Relaxed structures: Cu2HgBr3I

In Cu2HgBr3I, one I atom in 5 was replaced by Cl, Se or Te. All runs used one cell of 35 atoms, in which the atoms and the lattice relaxed.

Cu2HgBr3I (P1), relaxed in r2SCAN (our DFT code):
35
Lattice="2.5592 8.845 -5.7901 8.9001 -3.1041 -5.7566 -2.8487 -9.0356 -5.7481" pbc="T T T"
I 7.174 -1.948 -15.659
Cu 8.588 -0.227 -14.362
Br 7.249 -4.811 -13.023
Br 4.225 -1.509 -13.045
Br 7.062 1.155 -13.038
Cu 5.868 -6.175 -11.534
Cu 5.681 -0.209 -11.549
Hg 8.605 2.76 -11.452
Hg 2.824 -3.189 -11.44
Br 7.267 -7.569 -10.075
Br 1.113 -1.586 -10.094
Br 7.08 -1.603 -10.09
Br 6.894 4.363 -10.105
I 4.428 -4.827 -9.884
I 4.241 1.139 -9.899
Cu -0.126 -3.089 -8.591
Cu 5.842 -3.106 -8.587
Cu 5.655 2.86 -8.603
Br -1.465 -7.672 -7.251
Br 1.48 -4.388 -7.27
Br 7.447 -4.405 -7.267
Br 4.316 -1.724 -7.263
Br 1.293 1.578 -7.285
Br 7.261 1.561 -7.282
Br 4.13 4.242 -7.278
Cu 2.935 -3.088 -5.774
Cu 2.749 2.877 -5.789
Hg 0.078 -6.068 -5.665
Hg -0.108 -0.102 -5.68
Hg 5.859 -0.119 -5.677
Br 4.148 1.484 -4.33
I 1.496 -1.74 -4.124
I 1.309 4.226 -4.139
Cu 2.91 -0.019 -2.828
Cu 0.003 -0.002 -0.014

Cu2HgBr3I (P1), relaxed in PBEsol (our DFT code):
35
Lattice="2.5149 8.7145 -5.6901 8.7882 -3.0809 -5.673 -2.8165 -8.9262 -5.6926" pbc="T T T"
I 7.061 -1.976 -15.419
Cu 8.465 -0.265 -14.16
Br 7.146 -4.778 -12.858
Br 4.176 -1.512 -12.878
Br 6.958 1.109 -12.861
Cu 5.78 -6.117 -11.379
Cu 5.591 -0.229 -11.382
Hg 2.776 -3.173 -11.292
Hg 8.484 2.693 -11.284
Br 1.087 -1.575 -9.954
Br 7.172 -7.483 -9.94
Br 6.983 -1.596 -9.943
Br 6.795 4.291 -9.946
I 4.358 -4.803 -9.732
I 4.169 1.084 -9.735
Cu -0.135 -3.071 -8.484
Cu 5.762 -3.092 -8.473
Cu 5.573 2.795 -8.475
Br -1.454 -7.584 -7.182
Br 7.369 -4.36 -7.18
Br 1.472 -4.339 -7.191
Br 4.255 -1.718 -7.173
Br 1.284 1.548 -7.194
Br 7.18 1.527 -7.182
Br 4.066 4.169 -7.176
Cu 2.888 -3.057 -5.695
Cu 8.784 -3.078 -5.683
Cu 2.699 2.831 -5.697
Hg 0.073 -6 -5.605
Hg -0.115 -0.113 -5.608
Hg 5.781 -0.134 -5.596
Br 4.092 1.464 -4.258
I 1.278 4.144 -4.05
I 1.466 -1.743 -4.048
Cu 2.87 -0.032 -2.788

Cu2HgBr3I (P1), relaxed in SG4 (VASP):
35
Lattice="2.5274 8.7559 -5.7125 8.828 -3.0925 -5.6924 -2.838 -8.9698 -5.7203" pbc="T T T"
I 7.103 -1.973 -15.491
Cu 8.495 -0.265 -14.218
Br 7.184 -4.806 -12.899
Br 4.174 -1.505 -12.921
Br 6.997 1.109 -12.902
Cu 5.799 -6.144 -11.43
Cu 5.612 -0.229 -11.432
Hg 2.785 -3.191 -11.334
Hg 8.525 2.705 -11.321
Br 7.185 -7.529 -9.993
Br 1.071 -1.596 -10.01
Br 6.998 -1.614 -9.995
Br 6.811 4.3 -9.998
I 4.388 -4.815 -9.781
I 4.201 1.1 -9.784
Cu -0.145 -3.087 -8.523
Cu 5.781 -3.106 -8.508
Cu 5.594 2.809 -8.51
Br -1.457 -7.628 -7.205
Br 7.386 -4.365 -7.195
Br 1.46 -4.346 -7.211
Br 4.282 -1.732 -7.192
Br 7.199 1.55 -7.198
Br 1.272 1.569 -7.213
Br 4.095 4.182 -7.194
Cu 2.897 -3.071 -5.722
Cu 8.824 -3.089 -5.707
Cu 2.71 2.844 -5.724
Hg 0.071 -6.032 -5.623
Hg -0.116 -0.118 -5.626
Hg 5.81 -0.136 -5.611
Br 4.096 1.459 -4.288
I 1.487 -1.741 -4.074
I 1.3 4.174 -4.076
Cu 2.88 -0.032 -2.8

Cu2HgBr3I (P1), relaxed in r2SCAN+D3(BJ)-ATM (our DFT code):
35
Lattice="2.546 8.7692 -5.76 8.8307 -3.0594 -5.7093 -2.8105 -8.9292 -5.6633" pbc="T T T"
I 7.121 -1.91 -15.504
Cu 8.539 -0.184 -14.232
Br 7.174 -4.71 -12.918
Br 4.233 -1.496 -12.948
Br 6.989 1.196 -12.947
Cu 5.844 -6.093 -11.417
Cu 5.659 -0.188 -11.447
Hg 8.547 2.767 -11.362
Hg 2.819 -3.121 -11.324
Br 1.147 -1.515 -9.957
Br 7.061 -1.533 -9.965
Br 6.875 4.373 -9.995
Br 7.246 -7.438 -9.936
I 4.39 -4.774 -9.774
I 4.204 1.131 -9.803
Cu -0.106 -3.03 -8.493
Cu 5.808 -3.048 -8.501
Cu 5.622 2.857 -8.53
Br 7.23 1.528 -7.255
Br -1.471 -7.556 -7.179
Br 1.502 -4.36 -7.217
Br 7.415 -4.378 -7.225
Br 4.257 -1.668 -7.217
Br 1.316 1.546 -7.247
Br 4.071 4.237 -7.246
Cu 2.927 -3.052 -5.716
Cu 2.741 2.854 -5.746
Hg 0.087 -5.985 -5.594
Hg -0.098 -0.079 -5.623
Hg 5.815 -0.097 -5.631
Br 4.144 1.509 -4.264
I 1.472 -1.732 -4.073
I 1.287 4.173 -4.102
Cu 2.89 -0.007 -2.8
Cu 0.01 -0.01 -0.015

Cl substituting for I in Cu2HgBr3I (P1), 1 in 5, relaxed in r2SCAN (our DFT code):
35
Lattice="2.6248 8.8273 -5.7739 8.8802 -3.0275 -5.7425 -2.8587 -8.991 -5.662" pbc="T T T"
I 7.172 -1.882 -15.522
Cu 8.591 -0.168 -14.22
Br 7.27 -4.771 -12.92
Br 7.089 1.238 -12.923
Br 4.27 -1.388 -12.848
Cu 5.859 -6.145 -11.469
Hg 2.822 -3.183 -11.44
Hg 8.732 -3.053 -11.366
Cu -0.239 -0.205 -11.394
Cu 5.656 -0.009 -11.36
Hg 8.671 2.852 -11.386
Br 7.245 -7.511 -9.954
Br 1.187 -1.584 -9.968
Br 7.06 -1.465 -9.98
Cl 4.444 1.404 -10.013
Br 6.95 4.43 -10.039
I 4.43 -4.777 -9.828
Cu 5.661 2.843 -8.666
Cu -0.041 -3.101 -8.487
Cu 5.798 -3.015 -8.546
Br 4.245 -1.6 -7.294
Br 1.367 1.514 -7.275
Br 7.252 1.565 -7.318
Br 4.129 4.197 -7.319
Br 1.547 -4.412 -7.163
Br 7.426 -4.312 -7.24
Br -1.432 -7.659 -7.07
Cu 2.977 -2.985 -5.751
Cu 2.787 2.839 -5.786
Hg 5.86 -0.094 -5.705
Hg 0.082 -6.019 -5.569
Br 4.196 1.511 -4.286
I 1.49 -1.688 -4.099
I 1.37 4.192 -4.122
Cu 2.933 0.005 -2.831

Cl substituting for I in Cu2HgBr3I (P1), 1 in 5, relaxed in PBEsol (our DFT code):
35
Lattice="2.5863 8.7091 -5.6876 8.7663 -2.9984 -5.6666 -2.8261 -8.885 -5.6036" pbc="T T T"
Cu 8.511 -3.21 -16.92
I 7.062 -1.899 -15.302
Cu 8.475 -0.193 -14.047
Br 7.158 -4.725 -12.765
Br 6.988 1.206 -12.774
Br 4.225 -1.386 -12.695
Cu 5.772 -6.082 -11.321
Hg 2.78 -3.152 -11.287
Hg 8.617 -3.04 -11.222
Cu 5.583 -0.022 -11.218
Hg 8.552 2.798 -11.247
Cl 4.402 1.38 -9.878
Br 6.87 4.377 -9.891
Br 7.149 -7.423 -9.829
Br 1.154 -1.57 -9.837
Br 6.965 -1.453 -9.844
I 4.359 -4.75 -9.681
Cu 5.597 2.805 -8.545
Cu -0.062 -3.076 -8.387
Cu 5.721 -2.994 -8.44
Br 7.347 -4.267 -7.167
Br 4.185 -1.599 -7.204
Br 1.351 1.496 -7.18
Br 7.173 1.536 -7.225
Br 4.073 4.136 -7.221
Br 1.537 -4.351 -7.093
Br -1.425 -7.574 -7.002
Cu 2.932 -2.959 -5.67
Cu 2.741 2.808 -5.7
Hg 5.776 -0.1 -5.627
Hg 0.084 -5.951 -5.517
Br 4.136 1.497 -4.217
I 1.462 -1.693 -4.024
I 1.332 4.119 -4.041
Cu 2.892 -0.005 -2.792

Cl substituting for I in Cu2HgBr3I (P1), 1 in 5, relaxed in SG4 (VASP):
35
Lattice="2.5978 8.7493 -5.708 8.809 -3.0134 -5.687 -2.8408 -8.9272 -5.6265" pbc="T T T"
Cu 8.548 -3.231 -16.987
I 7.114 -1.902 -15.367
Cu 8.515 -0.193 -14.1
Br 7.199 -4.755 -12.803
Br 7.032 1.203 -12.813
Br 4.234 -1.388 -12.736
Cu 5.794 -6.112 -11.368
Hg 2.797 -3.17 -11.322
Hg 8.66 -3.061 -11.254
Cu 5.61 -0.028 -11.267
Hg 8.593 2.807 -11.279
Br 7.169 -7.47 -9.881
Br 1.144 -1.59 -9.886
Br 6.983 -1.477 -9.892
Cl 4.432 1.404 -9.938
Br 6.894 4.389 -9.935
I 4.393 -4.768 -9.724
Cu 5.618 2.823 -8.579
Cu 5.75 -3.019 -8.469
Cu -0.07 -3.088 -8.418
Br 7.375 -4.286 -7.184
Br 4.225 -1.619 -7.218
Br 1.34 1.519 -7.189
Br 7.189 1.556 -7.242
Br 4.101 4.149 -7.236
Br 1.536 -4.354 -7.116
Br -1.425 -7.625 -7.027
Cu 2.951 -2.971 -5.692
Cu 2.753 2.828 -5.716
Hg 0.077 -5.973 -5.556
Hg 5.81 -0.102 -5.634
Br 4.144 1.494 -4.241
I 1.349 4.147 -4.058
I 1.483 -1.697 -4.048
Cu 2.906 -0.011 -2.805

Cl substituting for I in Cu2HgBr3I (P1), 1 in 5, relaxed in HSE06 (our DFT code):
35
Lattice="2.6532 8.8654 -5.927 8.8959 -3.0204 -5.9004 -2.8993 -9.0416 -5.8347" pbc="T T T"
I 7.168 -1.841 -15.996
Cu 8.619 -0.145 -14.638
Br 7.13 1.267 -13.262
Br 7.287 -4.738 -13.248
Br 4.24 -1.438 -13.188
Cu 5.859 -6.159 -11.805
Hg 2.827 -3.197 -11.743
Hg 8.751 -3.07 -11.695
Cu -0.243 -0.212 -11.726
Cu 5.656 -0.019 -11.706
Hg 8.677 2.859 -11.731
Br 7.278 -7.571 -10.278
Br 1.194 -1.629 -10.282
Br 7.081 -1.514 -10.301
Cl 4.425 1.466 -10.349
Br 6.994 4.409 -10.34
I 4.415 -4.774 -10.123
Cu 5.667 2.866 -8.897
Cu 5.82 -3.026 -8.782
Cu -0.076 -3.092 -8.736
Br 7.243 1.571 -7.466
Br 4.193 4.257 -7.457
Br 7.41 -4.345 -7.388
Br 4.292 -1.614 -7.435
Br 1.319 1.52 -7.407
Br -1.434 -7.681 -7.258
Br 1.495 -4.433 -7.343
Cu 2.961 -3.014 -5.898
Hg 5.866 -0.083 -5.878
Cu 2.8 2.878 -5.938
Hg 0.059 -6.048 -5.787
Br 4.214 1.481 -4.438
I 1.357 4.257 -4.252
I 1.463 -1.669 -4.227
Cu 2.952 0.005 -2.906

Se substituting for I in Cu2HgBr3I (P1), 1 in 5, spin-polarized, relaxed in r2SCAN (our DFT code):
35
Lattice="2.5484 8.7897 -5.7748 8.9062 -3.051 -5.6703 -2.8566 -8.9192 -5.6496" pbc="T T T"
I 7.117 -1.854 -15.482
Cu 8.583 -0.14 -14.224
Br 7.256 -4.687 -12.855
Br 7.045 1.242 -12.884
Br 4.21 -1.264 -12.82
Cu 5.879 -6.121 -11.433
Hg 2.824 -3.099 -11.369
Hg 8.691 2.824 -11.356
Cu 5.549 0.193 -11.263
Br 7.274 -7.466 -9.953
Br 1.07 -1.55 -10.018
Br 7.04 -1.474 -9.982
Br 6.895 4.357 -9.993
I 4.414 -4.743 -9.803
Se 4.148 1.005 -9.625
Cu 5.548 2.661 -8.852
Cu 5.819 -3.002 -8.525
Cu -0.101 -3.04 -8.443
Br 7.272 1.547 -7.291
Br 1.266 1.572 -7.252
Br 4.201 4.146 -7.312
Br 7.448 -4.283 -7.202
Br 4.264 -1.702 -7.16
Br -1.473 -7.445 -7.113
Br 1.416 -4.401 -7.118
Cu 2.777 2.87 -5.814
Cu -2.811 -8.856 -5.687
Cu 2.893 -3.101 -5.7
Hg 5.881 -0.083 -5.675
Hg -0.122 -0.032 -5.555
Hg 0.292 -6.173 -5.245
Br 4.152 1.493 -4.311
I 1.331 4.194 -4.152
I 1.502 -1.689 -4.042
Cu 2.877 0.066 -2.745

Se substituting for I in Cu2HgBr3I (P1), 1 in 5, spin-polarized, relaxed in PBEsol (our DFT code) (doubtful):
35
Lattice="2.4822 8.6786 -5.6733 8.7257 -3.0496 -5.6048 -2.8171 -8.8579 -5.6441" pbc="T T T"
I 6.94 -1.923 -15.299
Cu 8.389 -0.206 -14.075
Br 7.061 -4.694 -12.753
Br 6.864 1.135 -12.755
Br 4.111 -1.386 -12.749
Cu 5.737 -6.097 -11.299
Hg 2.736 -3.128 -11.236
Cu 5.408 0.002 -11.169
Hg 8.434 2.721 -11.226
Br 7.134 -7.447 -9.884
Br 1.054 -1.524 -9.891
Br 6.892 -1.511 -9.887
Br 6.697 4.262 -9.881
I 4.309 -4.755 -9.661
Se 4.103 0.975 -9.542
Cu 5.396 2.627 -8.61
Cu -0.14 -3.024 -8.411
Cu 5.703 -3.012 -8.425
Br 1.265 1.537 -7.199
Br 7.123 1.534 -7.169
Br 4.073 4.126 -7.177
Br -1.459 -7.418 -7.095
Br 1.388 -4.341 -7.102
Br 7.311 -4.273 -7.116
Br 4.167 -1.689 -7.117
Cu -2.781 -8.806 -5.667
Cu 2.825 -3.064 -5.658
Cu 2.678 2.823 -5.714
Hg -0.128 -0.072 -5.551
Hg 5.748 -0.114 -5.594
Hg 0.321 -6.141 -5.303
Br 4.055 1.471 -4.241
I 1.269 4.136 -4.061
I 1.449 -1.705 -3.998
Cu 2.82 0.029 -2.716

Se substituting for I in Cu2HgBr3I (P1), 1 in 5, spin-polarized, relaxed in HSE06 (our DFT code):
35
Lattice="2.6257 8.8046 -5.9051 9.0118 -2.9989 -5.7837 -2.9243 -8.9134 -5.737" pbc="T T T"
I 7.189 -1.772 -15.796
Cu 8.702 -0.088 -14.502
Br 7.383 -4.622 -13.071
Br 7.189 1.323 -13.077
Br 4.237 -1.163 -12.954
Cu 5.945 -6.094 -11.686
Hg 2.858 -3.067 -11.569
Hg 8.87 2.891 -11.598
Cu 5.625 0.312 -11.466
Br 1.08 -1.591 -10.256
Br 7.15 -1.451 -10.182
Br 7.054 4.368 -10.219
Br 7.34 -7.435 -10.134
I 4.454 -4.686 -10.035
Se 4.164 1.094 -9.84
Cu 5.644 2.708 -9.084
Cu 5.884 -2.964 -8.693
Cu -0.082 -3.063 -8.569
Br 4.337 4.168 -7.479
Br 7.336 1.535 -7.426
Br 1.27 1.561 -7.358
Br 7.51 -4.27 -7.324
Br 4.353 -1.65 -7.269
Br -1.501 -7.407 -7.19
Br 1.421 -4.419 -7.184
Cu 2.857 2.875 -5.96
Cu 2.932 -3.055 -5.811
Hg 5.956 -0.056 -5.79
Hg -0.132 -0.022 -5.695
Hg 0.19 -6.15 -5.382
Br 4.254 1.505 -4.419
I 1.374 4.218 -4.271
I 1.507 -1.615 -4.142
Cu 2.924 0.125 -2.82
Cu 0.028 0.068 -0.051

Te substituting for I in Cu2HgBr3I (P1), 1 in 5, spin-polarized, relaxed in r2SCAN (our DFT code):
35
Lattice="2.4689 8.8321 -5.7853 8.8486 -3.1634 -5.7326 -2.8155 -9.0346 -5.7929" pbc="T T T"
I 7.055 -2.022 -15.697
Cu 8.49 -0.28 -14.423
Br 7.16 -4.823 -13.05
Br 4.138 -1.56 -13.125
Br 6.935 1.047 -13.059
Cu 5.867 -6.233 -11.525
Cu 5.444 -0.18 -11.537
Hg 8.484 2.668 -11.49
Hg 2.822 -3.169 -11.364
Br 6.997 -1.677 -10.163
Br 6.699 4.243 -10.158
Br 7.25 -7.65 -10.133
Br 1.063 -1.545 -10.133
I 4.395 -4.882 -9.882
Te 4.221 1.001 -9.757
Cu -0.185 -3.061 -8.637
Cu 5.828 -3.149 -8.606
Cu 5.515 2.777 -8.575
Br -1.447 -7.6 -7.313
Br 1.377 -4.381 -7.311
Br 7.406 -4.448 -7.252
Br 1.237 1.589 -7.328
Br 4.3 -1.794 -7.25
Br 7.2 1.541 -7.238
Br 4.104 4.275 -7.219
Cu 2.861 -3.148 -5.816
Cu 2.676 2.875 -5.81
Hg -0.101 -0.12 -5.69
Hg 5.8 -0.152 -5.64
Hg 0.325 -6.235 -5.542
Br 4.065 1.455 -4.357
I 1.243 4.242 -4.165
I 1.48 -1.759 -4.135
Cu 2.838 -0.017 -2.777
Cu 0.035 0.051 -0.055

Te substituting for I in Cu2HgBr3I (P1), 1 in 5, spin-polarized, relaxed in PBEsol (our DFT code):
35
Lattice="2.4389 8.7029 -5.6832 8.7261 -3.1062 -5.6213 -2.8152 -8.911 -5.7182" pbc="T T T"
I 6.926 -1.985 -15.398
Cu 8.362 -0.262 -14.154
Br 4.061 -1.516 -12.918
Br 7.033 -4.75 -12.838
Br 6.832 1.06 -12.826
Cu 5.737 -6.132 -11.336
Cu 5.398 -0.214 -11.34
Hg 8.368 2.666 -11.269
Hg 2.723 -3.15 -11.241
Br 6.895 -1.611 -9.972
Br 1.006 -1.528 -9.972
Br 7.126 -7.507 -9.95
Br 6.618 4.209 -9.941
I 4.299 -4.799 -9.704
Te 4.061 0.899 -9.575
Cu 5.723 -3.081 -8.464
Cu -0.2 -3.038 -8.507
Cu 5.383 2.672 -8.487
Br -1.481 -7.489 -7.226
Br 1.361 -4.322 -7.199
Br 1.236 1.557 -7.234
Br 7.31 -4.351 -7.138
Br 4.219 -1.758 -7.112
Br 7.118 1.545 -7.13
Br 4.039 4.184 -7.135
Cu -2.787 -8.853 -5.761
Cu 2.808 -3.114 -5.696
Cu 2.629 2.834 -5.718
Hg -0.115 -0.129 -5.612
Hg 5.748 -0.13 -5.564
Hg 0.285 -6.144 -5.456
Br 4.016 1.453 -4.273
I 1.221 4.16 -4.071
I 1.441 -1.746 -4.036
Cu 2.805 -0.007 -2.739

Te substituting for I in Cu2HgBr3I (P1), 1 in 5, spin-polarized, relaxed in r2SCAN+D3(BJ)-ATM (our DFT code):
35
Lattice="2.452 8.7559 -5.7628 8.77 -3.1142 -5.6848 -2.7778 -8.9219 -5.7097" pbc="T T T"
I 6.988 -1.975 -15.551
Cu 8.425 -0.227 -14.303
Br 4.131 -1.543 -13.034
Br 6.843 1.095 -12.976
Br 7.067 -4.707 -12.947
Cu 5.836 -6.143 -11.41
Cu 5.411 -0.169 -11.439
Hg 8.413 2.677 -11.414
Hg 2.812 -3.098 -11.247
Br 6.683 4.259 -10.051
Br 7.224 -7.514 -9.997
Br 6.972 -1.599 -10.045
Br 1.092 -1.462 -10.002
I 4.35 -4.824 -9.771
Te 4.174 0.997 -9.663
Cu 5.789 -3.084 -8.525
Cu -0.175 -2.987 -8.548
Cu 5.475 2.776 -8.506
Br 1.387 -4.339 -7.264
Br 1.252 1.566 -7.297
Br -1.457 -7.471 -7.245
Br 7.371 -4.414 -7.215
Br 4.235 -1.739 -7.203
Br 7.163 1.511 -7.215
Br 4.041 4.276 -7.191
Cu 2.849 -3.116 -5.753
Cu 2.663 2.855 -5.772
Hg -0.085 -0.1 -5.642
Hg 5.751 -0.127 -5.599
Hg 0.338 -6.158 -5.488
Br 4.055 1.483 -4.294
I 1.455 -1.75 -4.082
I 1.216 4.194 -4.133
Cu 2.817 -0.003 -2.749
Cu 0.041 0.042 -0.056

Te substituting for I in Cu2HgBr3I (P1), 1 in 5, spin-polarized, relaxed in HSE06 (our DFT code):
35
Lattice="2.5164 8.8523 -5.9 8.8808 -3.1557 -5.8825 -2.8721 -9.0955 -5.9702" pbc="T T T"
I 7.05 -2.027 -16.104
Cu 8.531 -0.321 -14.772
Br 7.21 -4.844 -13.354
Br 4.128 -1.603 -13.386
Br 7.019 1.06 -13.336
Cu 5.851 -6.256 -11.836
Cu 5.501 -0.201 -11.838
Hg 8.56 2.649 -11.785
Hg 2.798 -3.231 -11.711
Br 7.244 -7.721 -10.43
Br 7.053 -1.731 -10.431
Br 1.085 -1.633 -10.418
Br 6.744 4.185 -10.445
I 4.367 -4.872 -10.169
Te 4.312 1.113 -10.095
Cu -0.188 -3.114 -8.852
Cu 5.822 -3.154 -8.827
Cu 5.576 2.841 -8.75
Br -1.456 -7.653 -7.468
Br 1.356 -4.44 -7.46
Br 1.244 1.54 -7.466
Br 7.382 -4.465 -7.395
Br 4.329 -1.747 -7.422
Br 7.203 1.534 -7.366
Br 4.136 4.302 -7.356
Cu 2.845 -3.128 -6
Hg -0.121 -0.154 -5.874
Cu 2.698 2.858 -5.93
Hg 5.822 -0.166 -5.8
Hg 0.204 -6.252 -5.744
Br 4.125 1.42 -4.473
I 1.463 -1.732 -4.269
I 1.252 4.267 -4.258
Cu 2.856 -0.01 -2.855
Cu 0.023 0.045 -0.045
